Crystal record: Nb2ZrTiO8 (Pmm2)

This crystal was derived from Hf2ZrTiO8 (Pmm2; itself made from HfO2 by substitution) by replacing Hf by Nb.

The geometry is from PBEsol (GPAW, 800 eV cutoff) under symmetry constraints. Single-point runs followed with RPBE+U (VASP; U = 4.2 eV on Ti d). Values from the machine-learned potential MACE-MPA-0 follow a separate relaxation.

Computing times, on virtual CPUs of a shared server
Method | k-points | One run
PBEsol (GPAW) | 9×9×3 | 5.8 min on 8 CPUs
RPBE+U (VASP) | 9×9×3 | not given
MACE-MPA-0 | n/a | under 1 s on 1 CPU
One run is the wall time to compute the 12-atom cell from scratch, at fixed geometry with those k-points, plus any analysis of its bands, orbitals and charges, which differs between methods.

A machine-learned potential finds that this structure, once disturbed, distorts and gains at least 49 meV per atom. PBEsol often misses the gap of magnetic compounds like this one. The density of states is a broadened average over interpolated bands, and can be 20% or more from the value at the Fermi level itself. The spins were started parallel, and another order may lie lower.

The crystal is orthorhombic (Pmm2). Its primitive cell in POSCAR format:
Nb2ZrTiO8
1.0
3.5024 0 0
0 3.4934 0
0 0 10.134
O Ti Zr Nb
8 1 1 2
Direct
0 0.5 0.3456
0.5 0 0.4014
0.5 0 0.155
0 0.5 0.0979
0 0.5 0.8526
0.5 0 0.9079
0.5 0 0.6469
0 0.5 0.5939
0 0 0.9989
0.5 0.5 0.7562
0.5 0.5 0.2436
0 0 0.5001

At 0 K, MACE-MPA-0 finds it unstable, with imaginary vibration at the zone centre (down to 155i cm⁻¹).

Property | PBEsol | RPBE+U | MACE-MPA-0
Formation energy (eV/atom) | −2.859 | n/a | −2.853
Spin moment per atom (μB) | 0.16 | 0.07 | n/a
Volume per atom (Å³) | 10.33 | n/a | 11.06
Density of states within 0.4 eV of E_F (states/eV per atom) | 0.45 | 0.45 | n/a

It has no band gap in PBEsol, and the states at the Fermi level are mainly Nb d and Ti d. In VASP, PBEsol converged to another spin state. Local-orbital PBE in the program CP2K has no result, as it didn't converge within the allowed steps.